Relaxed structures: V7Sn

Films of V7Sn with (100) faces were cut to different thicknesses. Each has the bulk's composition, and bare surfaces. Indices refer to the conventional cell of the ordered crystal (I4/mmm). On the cubic axes of the simpler crystal in which V and Sn aren't told apart, (100) is of the type {110}. The in-plane lattice was held at the bulk's, and all atoms relaxed.

The (100) surface of V7Sn (I4/mmm), 4.3 Å film, relaxed in r2SCAN:
16
Lattice="12.2891 0 0 0 4.3019 0 0 0 15.128" pbc="T T F"
Sn 0 2.151 5.955
V 2.874 2.151 6.497
V 6.145 2.151 6.518
V 9.416 2.151 6.497
V 4.442 0 6.75
V 7.847 0 6.75
V 1.47 0 6.878
V 10.819 0 6.878
V 4.674 2.151 8.25
V 7.615 2.151 8.25
V 1.702 2.151 8.378
V 10.587 2.151 8.378
V 0 0 8.61
V 3.271 0 8.631
V 9.018 0 8.631
Sn 6.145 0 9.172

The (100) surface of V7Sn (I4/mmm), 4.3 Å film, relaxed in PBEsol:
16
Lattice="12.2515 0 0 0 4.2598 0 0 0 15.128" pbc="T T F"
Sn 0 2.13 5.947
V 2.875 2.13 6.519
V 9.377 2.13 6.519
V 6.126 2.13 6.565
V 4.441 0 6.75
V 7.811 0 6.75
V 1.476 0 6.857
V 10.776 0 6.857
V 4.65 2.13 8.271
V 7.601 2.13 8.271
V 1.685 2.13 8.378
V 10.566 2.13 8.378
V 0 0 8.563
V 3.251 0 8.609
V 9.001 0 8.609
Sn 6.126 0 9.181

The (100) surface of V7Sn (I4/mmm), 6.4 Å film, relaxed in r2SCAN:
24
Lattice="12.2891 0 0 0 4.3019 0 0 0 17.256" pbc="T T F"
Sn 0 2.151 6.136
V 4.385 0 6.553
V 7.904 0 6.553
V 3.024 2.151 6.565
V 9.265 2.151 6.565
V 6.145 2.151 6.691
V 1.614 0 6.773
V 10.675 0 6.773
V 0 0 8.628
V 3.099 0 8.628
Sn 6.145 0 8.628
V 9.19 0 8.628
V 1.581 2.151 8.628
V 4.532 2.151 8.628
V 7.757 2.151 8.628
V 10.708 2.151 8.628
V 1.614 0 10.482
V 10.675 0 10.482
V 6.145 2.151 10.565
V 4.385 0 10.703
V 7.904 0 10.703
V 3.024 2.151 10.691
V 9.265 2.151 10.691
Sn 0 2.151 11.12

The (100) surface of V7Sn (I4/mmm), 6.4 Å film, relaxed in PBEsol:
24
Lattice="12.2515 0 0 0 4.2598 0 0 0 17.256" pbc="T T F"
Sn 0 2.13 6.146
V 4.367 0 6.572
V 7.885 0 6.572
V 3.024 2.13 6.589
V 9.227 2.13 6.589
V 6.126 2.13 6.709
V 1.622 0 6.783
V 10.63 0 6.783
V 0 0 8.628
V 3.079 0 8.628
Sn 6.126 0 8.628
V 9.172 0 8.628
V 1.575 2.13 8.628
V 4.513 2.13 8.628
V 7.738 2.13 8.628
V 10.676 2.13 8.628
V 1.622 0 10.473
V 10.63 0 10.473
V 6.126 2.13 10.547
V 4.367 0 10.684
V 7.885 0 10.684
V 3.024 2.13 10.667
V 9.227 2.13 10.667
Sn 0 2.13 11.11

The (100) surface of V7Sn (I4/mmm), 8.5 Å film, relaxed in r2SCAN:
32
Lattice="12.2891 0 0 0 4.3019 0 0 0 19.3839" pbc="T T F"
Sn 0 2.151 6.061
V 3.016 2.151 6.535
V 9.273 2.151 6.535
V 4.423 0 6.608
V 7.866 0 6.608
V 6.145 2.151 6.679
V 1.582 0 6.752
V 10.707 0 6.752
V 1.649 2.151 8.497
V 4.492 2.151 8.543
V 7.797 2.151 8.543
V 10.64 2.151 8.497
V 0 0 8.587
V 3.098 0 8.656
Sn 6.145 0 8.734
V 9.191 0 8.656
Sn 0 2.151 10.65
V 3.046 2.151 10.728
V 9.243 2.151 10.728
V 1.653 0 10.841
V 10.636 0 10.841
V 6.145 2.151 10.797
V 4.496 0 10.887
V 7.793 0 10.887
V 4.562 2.151 12.632
V 7.727 2.151 12.632
V 0 0 12.705
V 3.128 0 12.849
V 9.161 0 12.849
V 1.722 2.151 12.776
V 10.567 2.151 12.776
Sn 6.145 0 13.323

The (100) surface of V7Sn (I4/mmm), 8.5 Å film, relaxed in PBEsol:
32
Lattice="12.2515 0 0 0 4.2598 0 0 0 19.3839" pbc="T T F"
Sn 0 2.13 6.138
V 4.466 0 6.649
V 7.786 0 6.649
V 3.093 2.13 6.59
V 9.159 2.13 6.59
V 1.664 0 6.737
V 10.588 0 6.737
V 6.126 2.13 6.755
V 0 0 8.507
V 1.667 2.13 8.479
V 10.584 2.13 8.479
V 4.495 2.13 8.625
V 7.757 2.13 8.625
V 3.095 0 8.663
V 9.156 0 8.663
Sn 6.126 0 8.799
Sn 0 2.13 10.585
V 3.031 2.13 10.721
V 9.221 2.13 10.721
V 1.631 0 10.759
V 10.621 0 10.759
V 4.458 0 10.905
V 7.793 0 10.905
V 6.126 2.13 10.877
V 0 0 12.629
V 4.462 2.13 12.647
V 7.789 2.13 12.647
V 1.66 2.13 12.735
V 10.592 2.13 12.735
V 3.033 0 12.794
V 9.218 0 12.794
Sn 6.126 0 13.246

The (100) surface of V7Sn (I4/mmm), 10.6 Å film, relaxed in r2SCAN:
40
Lattice="12.2891 0 0 0 4.3019 0 0 0 21.5119" pbc="T T F"
Sn 0 2.151 6.016
V 2.989 2.151 6.54
V 9.3 2.151 6.54
V 4.411 0 6.563
V 7.878 0 6.563
V 6.145 2.151 6.675
V 1.538 0 6.773
V 10.751 0 6.773
V 1.625 2.151 8.51
V 4.491 2.151 8.549
V 7.798 2.151 8.549
V 10.664 2.151 8.51
V 0 0 8.634
V 3.082 0 8.634
V 9.207 0 8.634
Sn 6.145 0 8.683
V 1.711 0 10.756
V 4.409 0 10.756
V 7.88 0 10.756
V 10.578 0 10.756
Sn 0 2.151 10.756
V 3.047 2.151 10.756
V 6.145 2.151 10.756
V 9.242 2.151 10.756
Sn 6.145 0 12.829
V 0 0 12.878
V 3.082 0 12.878
V 9.207 0 12.878
V 1.625 2.151 13.001
V 4.491 2.151 12.963
V 7.798 2.151 12.963
V 10.664 2.151 13.001
V 1.538 0 14.739
V 10.751 0 14.739
V 6.145 2.151 14.837
V 4.411 0 14.949
V 7.878 0 14.949
V 2.989 2.151 14.972
V 9.3 2.151 14.972
Sn 0 2.151 15.496

The (100) surface of V7Sn (I4/mmm), 10.6 Å film, relaxed in PBEsol:
40
Lattice="12.2515 0 0 0 4.2598 0 0 0 21.5119" pbc="T T F"
Sn 0 2.13 6.064
V 4.41 0 6.604
V 7.842 0 6.604
V 3.013 2.13 6.592
V 9.238 2.13 6.592
V 6.126 2.13 6.72
V 1.565 0 6.799
V 10.686 0 6.799
V 1.62 2.13 8.533
V 10.632 2.13 8.533
V 0 0 8.624
V 4.479 2.13 8.595
V 7.772 2.13 8.595
V 3.064 0 8.655
Sn 6.126 0 8.712
V 9.187 0 8.655
V 1.695 0 10.756
V 4.385 0 10.756
V 7.866 0 10.756
V 10.556 0 10.756
Sn 0 2.13 10.756
V 3.03 2.13 10.756
V 6.126 2.13 10.756
V 9.221 2.13 10.756
Sn 6.126 0 12.8
V 0 0 12.888
V 3.064 0 12.857
V 9.187 0 12.857
V 4.479 2.13 12.917
V 7.772 2.13 12.917
V 1.62 2.13 12.979
V 10.632 2.13 12.979
V 1.565 0 14.713
V 10.686 0 14.713
V 6.126 2.13 14.792
V 4.41 0 14.908
V 7.842 0 14.908
V 3.013 2.13 14.92
V 9.238 2.13 14.92
Sn 0 2.13 15.448
